Crystal record: EuGaO3 (C2/m)

This crystal was derived from GdGaO3 (C2/m; itself made from Ga2O3 by substitution) by replacing Gd by Eu.

Method
PBEsol: plane-wave DFT, gave the structure
SevenNet-l3i5: machine-learned potential, relaxed for itself
r2SCAN: meta-GGA DFT, at the PBEsol geometry

Computing times, on virtual CPUs of a shared Intel Xeon (Granite Rapids) server
Method | k-points | One run
PBEsol | 9×6×9 | 2.8 min on 4 CPUs
r2SCAN | 9×6×9 | 2 min on 8 CPUs
HSE06 | 5×3×5 | 3.2 min on 8 CPUs
SevenNet-l3i5 | n/a | under 1 s on 1 CPU
One run is the wall time to compute the 10-atom cell from scratch, at fixed geometry with those k-points, plus any analysis of its bands, orbitals and charges, which differs between methods.

PBEsol: Without U the 4f levels lie too near the Fermi level. r2SCAN: Without U the 4f levels lie too near the Fermi level. Bulk EuGaO3 was computed with parallel spins. At its relaxed geometry under PBEsol, the lower of two antiparallel starts ends within 15 meV per magnetic atom, so the true order is left open.

Properties
Method | Band gap (eV) | Formation energy (eV/atom) | Spin moment per atom (μB) | Volume per atom (Å³)
PBEsol | 0.00 | −2.439 | 1.20 | 13.73
SevenNet-l3i5 | n/a | −2.274 | n/a | 14.46
r2SCAN | 0.42 | n/a | 1.20 | n/a

It has no band gap in PBEsol, and the states at the Fermi level are mainly Eu f.

Stability
At 0 K, PBEsol finds no imaginary vibration at the zone centre.

Structure
The crystal is monoclinic (C2/m). Its primitive cell in POSCAR format:
EuGaO3
1.0
0 3.667 0
-0.8788 0 5.7471
6.4204 -1.8335 0.6319
O Ga Eu
6 2 2
Direct
0.5447 0.7203 0.0893
0.4553 0.2797 0.9107
0.8165 0.3802 0.633
0.1835 0.6198 0.367
0.0937 0.1383 0.1873
0.9063 0.8617 0.8127
0.9293 0.1794 0.8585
0.0707 0.8206 0.1415
0.362 0.6221 0.7239
0.638 0.3779 0.2761